Relaxed structures: Sc3InN4

In Sc3InN4, one Sc atom in 12 (site 2 of 2) was replaced by Ti or Y. All runs used one cell of 32 atoms, in which the atoms and the lattice relaxed.

Ti substituting for Sc (site 2 of 2) in Sc3InN4 (I4/mmm), 1 in 12, relaxed in PBE (VASP):
{"group": "I4/mmm", "cell": {"a": 6.43, "c": 18.251}, "sites": [["In", "4c", 0, 0.5, 0], ["In", "4e", 0, 0, 0.2518], ["N", "4e", 0, 0, 0.1159], ["N", "4e", 0, 0, 0.381], ["N", "8f", 0.25, 0.25, 0.25], ["N", "8g", 0, 0.5, 0.1288], ["N", "8h", 0.242, 0.242, 0], ["Sc", "2b", 0, 0, 0.5], ["Sc", "4d", 0, 0.5, 0.25], ["Sc", "16m", 0.2489, 0.2489, 0.1244], ["Ti", "2a", 0, 0, 0]]}

Y substituting for Sc (site 2 of 2) in Sc3InN4 (I4/mmm), 1 in 12, relaxed in PBE (VASP):
{"group": "I4/mmm", "cell": {"a": 6.496, "c": 18.424}, "sites": [["In", "4c", 0, 0.5, 0], ["In", "4e", 0, 0, 0.2493], ["N", "4e", 0, 0, 0.1244], ["N", "4e", 0, 0, 0.3782], ["N", "8f", 0.25, 0.25, 0.25], ["N", "8g", 0, 0.5, 0.1304], ["N", "8h", 0.2435, 0.2435, 0.5], ["Sc", "2b", 0, 0, 0.5], ["Sc", "4d", 0, 0.5, 0.25], ["Sc", "16m", 0.2481, 0.2481, 0.3733], ["Y", "2a", 0, 0, 0]]}
